Relaxed structures: Co3PdNi4

In Co3PdNi4, one Co atom in 12 (next to 6 Co, 5 Ni and 1 Pd) was replaced by Al, Fe or Rh. All runs used one cell of 32 atoms, in which the atoms and the lattice relaxed.

Co3PdNi4 (Pm), spin-polarized, relaxed in PBEsol:
{"group": "Pm", "cell": {"a": 4.311, "b": 2.513, "c": 8.14, "beta": 90.11}, "sites": [["Co", "1a", 0.9941, 0, 0.4942], ["Co", "1a", 0.9946, 0, 0.0056], ["Co", "1b", 0.506, 0.5, 0.0105], ["Ni", "1a", 0.6656, 0, 0.2494], ["Ni", "1b", 0.165, 0.5, 0.2496], ["Ni", "1b", 0.5036, 0.5, 0.49], ["Ni", "1b", 0.8343, 0.5, 0.7502], ["Pd", "1a", 0.3367, 0, 0.7505]]}

Co3PdNi4 (Pm), spin-polarized, relaxed in r2SCAN:
{"group": "Pm", "cell": {"a": 4.336, "b": 2.526, "c": 8.213, "beta": 90.39}, "sites": [["Co", "1a", 0.9936, 0, 0.0053], ["Co", "1a", 0.9959, 0, 0.4936], ["Co", "1b", 0.5061, 0.5, 0.0108], ["Ni", "1a", 0.6642, 0, 0.2513], ["Ni", "1b", 0.1651, 0.5, 0.2504], ["Ni", "1b", 0.5045, 0.5, 0.4901], ["Ni", "1b", 0.8333, 0.5, 0.7488], ["Pd", "1a", 0.3373, 0, 0.7497]]}

Al substituting for Co (next to 6 Co, 5 Ni and 1 Pd) in Co3PdNi4 (Pm), 1 in 12, spin-polarized, relaxed in PBEsol:
32
Lattice="-4.3238 5.0401 0.0032 -4.3238 -5.0401 0.0032 4.3177 0 8.1363" pbc="T T T"
Al -0.012 0 0.023
Co -4.339 -2.466 0.051
Co -6.408 -1.287 0.084
Co -2.188 -1.285 0.093
Co -4.341 0 0.053
Co -6.408 1.287 0.084
Co -2.188 1.285 0.093
Co -4.339 2.466 0.051
Ni -3.601 -3.762 2.038
Ni -1.444 -2.508 2.031
Ni -5.779 0 2.032
Ni -1.461 0 2.036
Ni -1.444 2.508 2.031
Ni -3.601 3.762 2.038
Ni -3.62 -1.254 2.051
Ni -3.62 1.254 2.051
Ni -2.149 -3.781 3.989
Co -0.029 -2.517 4.025
Ni -2.15 -1.261 3.993
Co -4.36 0 4.034
Co -0.027 0 4.013
Ni -2.15 1.261 3.993
Co -0.029 2.517 4.025
Ni -2.149 3.781 3.989
Ni -0.731 -3.759 6.093
Pd -2.876 -2.516 6.11
Ni -0.718 -1.253 6.1
Pd -2.874 0 6.119
Pd 1.461 0 6.108
Ni -0.718 1.253 6.1
Pd -2.876 2.516 6.11
Ni -0.731 3.759 6.093

Al substituting for Co (next to 6 Co, 5 Ni and 1 Pd) in Co3PdNi4 (Pm), 1 in 12, spin-polarized, relaxed in r2SCAN:
32
Lattice="-4.3586 5.0588 0.0047 -4.3586 -5.0588 0.0047 4.3498 0 8.2063" pbc="T T T"
Al -0.006 0 0.032
Co -4.372 -2.469 0.05
Co -6.454 -1.301 0.086
Co -2.204 -1.296 0.089
Co -4.378 0 0.057
Co -6.454 1.301 0.086
Co -2.204 1.296 0.089
Co -4.372 2.469 0.05
Ni -3.62 -3.775 2.06
Ni -1.45 -2.513 2.067
Ni -3.643 -1.259 2.078
Ni -5.826 0 2.063
Ni -1.475 0 2.061
Ni -3.643 1.259 2.078
Ni -1.45 2.513 2.067
Ni -3.62 3.775 2.06
Ni -2.165 -3.796 4.024
Ni -2.167 -1.264 4.03
Co -0.02 0 4.043
Ni -2.167 1.264 4.03
Ni -2.165 3.796 4.024
Co -4.386 -2.532 4.061
Co -4.392 0 4.069
Co -4.386 2.532 4.061
Ni -0.755 -3.775 6.146
Ni -0.742 -1.26 6.142
Ni -0.742 1.26 6.142
Ni -0.755 3.775 6.146
Pd -2.911 -2.524 6.152
Pd -2.905 0 6.175
Pd 1.46 0 6.153
Pd -2.911 2.524 6.152

Fe substituting for Co (next to 6 Co, 5 Ni and 1 Pd) in Co3PdNi4 (Pm), 1 in 12, spin-polarized, relaxed in PBEsol:
32
Lattice="-4.3138 5.0294 0.0045 -4.3138 -5.0294 0.0045 4.3053 0 8.1405" pbc="T T T"
Fe -0.021 0 0.042
Co -4.334 -2.5 0.051
Co -6.437 -1.26 0.088
Co -2.145 -1.26 0.09
Co -4.336 0 0.051
Co -6.437 1.26 0.088
Co -2.145 1.26 0.09
Co -4.334 2.5 0.051
Ni -3.601 -3.765 2.039
Ni -1.445 -2.513 2.032
Ni -3.607 -1.256 2.043
Ni -5.761 0 2.035
Ni -1.451 0 2.038
Ni -3.607 1.256 2.043
Ni -1.445 2.513 2.032
Ni -3.601 3.765 2.039
Ni -2.144 -3.773 3.994
Co -0.029 -2.515 4.027
Ni -2.144 -1.261 3.993
Co -4.345 0 4.033
Co -0.028 0 4.021
Ni -2.144 1.261 3.993
Co -0.029 2.515 4.027
Ni -2.144 3.773 3.994
Ni -0.723 -3.767 6.11
Pd -2.867 -2.514 6.115
Ni -0.72 -1.257 6.108
Pd -2.862 0 6.109
Pd 1.449 0 6.111
Ni -0.72 1.257 6.108
Pd -2.867 2.514 6.115
Ni -0.723 3.767 6.11

Fe substituting for Co (next to 6 Co, 5 Ni and 1 Pd) in Co3PdNi4 (Pm), 1 in 12, spin-polarized, relaxed in r2SCAN:
32
Lattice="-4.3426 5.0592 0.0157 -4.3426 -5.0592 0.0157 4.3129 0 8.201" pbc="T T T"
Fe -0.022 0 0.046
Co -4.363 -2.504 0.06
Co -6.473 -1.272 0.106
Co -2.165 -1.271 0.095
Co -4.364 0 0.061
Co -6.473 1.272 0.106
Co -2.165 1.271 0.095
Co -4.363 2.504 0.06
Ni -3.628 -3.783 2.072
Ni -1.463 -2.523 2.069
Ni -3.638 -1.261 2.081
Ni -5.813 0 2.082
Ni -1.476 0 2.073
Ni -3.638 1.261 2.081
Ni -1.463 2.523 2.069
Ni -3.628 3.783 2.072
Ni -2.166 -3.796 4.033
Ni -2.167 -1.267 4.035
Ni -2.167 1.267 4.035
Ni -2.166 3.796 4.033
Co -4.378 -2.53 4.075
Co -4.381 0 4.077
Co -0.032 0 4.051
Co -4.378 2.53 4.075
Ni -0.749 -3.785 6.159
Pd -2.901 -2.528 6.167
Ni -0.744 -1.263 6.152
Pd -2.895 0 6.166
Pd 1.446 0 6.152
Ni -0.744 1.263 6.152
Pd -2.901 2.528 6.167
Ni -0.749 3.785 6.159

Rh substituting for Co (next to 6 Co, 5 Ni and 1 Pd) in Co3PdNi4 (Pm), 1 in 12, spin-polarized, relaxed in PBEsol:
32
Lattice="-4.3255 5.0415 0.0094 -4.3255 -5.0415 0.0094 4.3079 0 8.1626" pbc="T T T"
Rh -0.031 0 0.04
Co -4.353 -2.487 0.056
Co -6.437 -1.274 0.095
Co -2.19 -1.286 0.104
Co -4.351 0 0.057
Co -6.437 1.274 0.095
Co -2.19 1.286 0.104
Co -4.353 2.487 0.056
Ni -1.448 -2.522 2.046
Ni -5.783 0 2.05
Ni -1.448 2.522 2.046
Ni -3.606 -3.764 2.074
Ni -3.625 -1.26 2.056
Ni -1.474 0 2.065
Ni -3.625 1.26 2.056
Ni -3.606 3.764 2.074
Ni -2.15 -3.782 4.013
Co -4.356 -2.521 4.05
Ni -2.151 -1.27 4.006
Co -4.358 0 4.036
Co -0.031 0 4.047
Ni -2.151 1.27 4.006
Co -4.356 2.521 4.05
Ni -2.15 3.782 4.013
Ni -0.728 -3.772 6.096
Pd -2.879 -2.52 6.138
Ni -0.721 -1.261 6.128
Pd -2.858 0 6.096
Pd 1.452 0 6.136
Ni -0.721 1.261 6.128
Pd -2.879 2.52 6.138
Ni -0.728 3.772 6.096

Rh substituting for Co (next to 6 Co, 5 Ni and 1 Pd) in Co3PdNi4 (Pm), 1 in 12, spin-polarized, relaxed in r2SCAN:
32
Lattice="-4.3514 5.0723 0.019 -4.3514 -5.0723 0.019 4.3156 0 8.2209" pbc="T T T"
Rh -0.037 0 0.041
Co -4.385 -2.5 0.064
Co -6.474 -1.285 0.113
Co -2.207 -1.298 0.11
Co -4.381 0 0.066
Co -6.474 1.285 0.113
Co -2.207 1.298 0.11
Co -4.385 2.5 0.064
Ni -3.632 -3.793 2.106
Ni -1.466 -2.537 2.083
Ni -3.648 -1.27 2.087
Ni -5.827 0 2.093
Ni -1.487 0 2.098
Ni -3.648 1.27 2.087
Ni -1.466 2.537 2.083
Ni -3.632 3.793 2.106
Ni -2.169 -1.278 4.045
Ni -2.169 1.278 4.045
Ni -2.169 -3.804 4.051
Co -4.383 -2.537 4.087
Co -4.385 0 4.074
Co -0.033 0 4.08
Co -4.383 2.537 4.087
Ni -2.169 3.804 4.051
Ni -0.748 -3.798 6.136
Pd -2.884 0 6.147
Ni -0.748 3.798 6.136
Pd -2.91 -2.536 6.188
Ni -0.745 -1.271 6.171
Pd 1.452 0 6.178
Ni -0.745 1.271 6.171
Pd -2.91 2.536 6.188
